Relaxed structures: HfSn4Se10

Biaxial strain was applied to HfSn4Se10 in the (0001) plane. Positive strain is tensile. The atoms and the rest of the lattice relaxed, so that the only stress is the imposed one.

HfSn4Se10 (P-3m1), -1.5% biaxial strain in the (0001) plane, relaxed in r2SCAN+D3(BJ) (VASP):
{"group": "P-3m1", "cell": {"a": 3.751, "c": 31.476}, "sites": [["Hf", "1b", 0, 0, 0.5], ["Se", "2d", "1/3", "2/3", 0.1511], ["Se", "2d", "1/3", "2/3", 0.3518], ["Se", "2d", "1/3", "2/3", 0.5493], ["Se", "2d", "1/3", "2/3", 0.7498], ["Se", "2d", "1/3", "2/3", 0.9505], ["Sn", "2c", 0, 0, 0.1003], ["Sn", "2c", 0, 0, 0.301]]}

HfSn4Se10 (P-3m1), -1.5% biaxial strain in the (0001) plane, relaxed in rev-vdW-DF2 (VASP):
{"group": "P-3m1", "cell": {"a": 3.778, "c": 31.106}, "sites": [["Hf", "1b", 0, 0, 0.5], ["Se", "2d", "1/3", "2/3", 0.1525], ["Se", "2d", "1/3", "2/3", 0.3528], ["Se", "2d", "1/3", "2/3", 0.5503], ["Se", "2d", "1/3", "2/3", 0.7518], ["Se", "2d", "1/3", "2/3", 0.9521], ["Sn", "2c", 0, 0, 0.1002], ["Sn", "2c", 0, 0, 0.3006]]}

HfSn4Se10 (P-3m1), -0.75% biaxial strain in the (0001) plane, relaxed in r2SCAN+D3(BJ) (VASP):
{"group": "P-3m1", "cell": {"a": 3.78, "c": 31.314}, "sites": [["Hf", "1b", 0, 0, 0.5], ["Se", "2d", "1/3", "2/3", 0.151], ["Se", "2d", "1/3", "2/3", 0.3516], ["Se", "2d", "1/3", "2/3", 0.5492], ["Se", "2d", "1/3", "2/3", 0.7499], ["Se", "2d", "1/3", "2/3", 0.9505], ["Sn", "2c", 0, 0, 0.1002], ["Sn", "2c", 0, 0, 0.3008]]}

HfSn4Se10 (P-3m1), -0.75% biaxial strain in the (0001) plane, relaxed in rev-vdW-DF2 (VASP):
{"group": "P-3m1", "cell": {"a": 3.807, "c": 30.913}, "sites": [["Hf", "1b", 0, 0, 0.5], ["Se", "2d", "1/3", "2/3", 0.1525], ["Se", "2d", "1/3", "2/3", 0.3525], ["Se", "2d", "1/3", "2/3", 0.5502], ["Se", "2d", "1/3", "2/3", 0.7521], ["Se", "2d", "1/3", "2/3", 0.9522], ["Sn", "2c", 0, 0, 0.1001], ["Sn", "2c", 0, 0, 0.3002]]}

HfSn4Se10 (P-3m1), +0.75% biaxial strain in the (0001) plane, relaxed in r2SCAN+D3(BJ) (VASP):
{"group": "P-3m1", "cell": {"a": 3.837, "c": 30.959}, "sites": [["Hf", "1b", 0, 0, 0.5], ["Se", "2d", "1/3", "2/3", 0.1509], ["Se", "2d", "1/3", "2/3", 0.3511], ["Se", "2d", "1/3", "2/3", 0.5489], ["Se", "2d", "1/3", "2/3", 0.7504], ["Se", "2d", "1/3", "2/3", 0.9506], ["Sn", "2c", 0, 0, 0.1002], ["Sn", "2c", 0, 0, 0.3003]]}

HfSn4Se10 (P-3m1), +0.75% biaxial strain in the (0001) plane, relaxed in rev-vdW-DF2 (VASP):
{"group": "P-3m1", "cell": {"a": 3.864, "c": 30.488}, "sites": [["Hf", "1b", 0, 0, 0.5], ["Se", "2d", "1/3", "2/3", 0.1525], ["Se", "2d", "1/3", "2/3", 0.3521], ["Se", "2d", "1/3", "2/3", 0.55], ["Se", "2d", "1/3", "2/3", 0.7528], ["Se", "2d", "1/3", "2/3", 0.9524], ["Sn", "2c", 0, 0, 0.1], ["Sn", "2c", 0, 0, 0.2997]]}

HfSn4Se10 (P-3m1), +1.5% biaxial strain in the (0001) plane, relaxed in r2SCAN+D3(BJ) (VASP):
{"group": "P-3m1", "cell": {"a": 3.866, "c": 30.765}, "sites": [["Hf", "1b", 0, 0, 0.5], ["Se", "2d", "1/3", "2/3", 0.1509], ["Se", "2d", "1/3", "2/3", 0.351], ["Se", "2d", "1/3", "2/3", 0.5488], ["Se", "2d", "1/3", "2/3", 0.7505], ["Se", "2d", "1/3", "2/3", 0.9505], ["Sn", "2c", 0, 0, 0.1002], ["Sn", "2c", 0, 0, 0.3003]]}

HfSn4Se10 (P-3m1), +1.5% biaxial strain in the (0001) plane, relaxed in rev-vdW-DF2 (VASP):
{"group": "P-3m1", "cell": {"a": 3.893, "c": 30.237}, "sites": [["Hf", "1b", 0, 0, 0.5], ["Se", "2d", "1/3", "2/3", 0.1526], ["Se", "2d", "1/3", "2/3", 0.3517], ["Se", "2d", "1/3", "2/3", 0.55], ["Se", "2d", "1/3", "2/3", 0.7535], ["Se", "2d", "1/3", "2/3", 0.9526], ["Sn", "2c", 0, 0, 0.1], ["Sn", "2c", 0, 0, 0.2991]]}

HfSn4Se10 (P-3m1), +1.5% biaxial strain in the (0001) plane, other dimensions held, relaxed in r2SCAN+D3(BJ) (VASP):
{"group": "P-3m1", "cell": {"a": 3.866, "c": 31.139}, "sites": [["Hf", "1b", 0, 0, 0.5], ["Se", "2d", "1/3", "2/3", 0.1503], ["Se", "2d", "1/3", "2/3", 0.3503], ["Se", "2d", "1/3", "2/3", 0.5483], ["Se", "2d", "1/3", "2/3", 0.7501], ["Se", "2d", "1/3", "2/3", 0.9501], ["Sn", "2c", 0, 0, 0.1001], ["Sn", "2c", 0, 0, 0.3001]]}

HfSn4Se10 (P-3m1), +1.5% biaxial strain in the (0001) plane, other dimensions held, relaxed in rev-vdW-DF2 (VASP):
{"group": "P-3m1", "cell": {"a": 3.893, "c": 30.708}, "sites": [["Hf", "1b", 0, 0, 0.5], ["Se", "2d", "1/3", "2/3", 0.152], ["Se", "2d", "1/3", "2/3", 0.3514], ["Se", "2d", "1/3", "2/3", 0.5493], ["Se", "2d", "1/3", "2/3", 0.7523], ["Se", "2d", "1/3", "2/3", 0.9518], ["Sn", "2c", 0, 0, 0.1001], ["Sn", "2c", 0, 0, 0.2996]]}
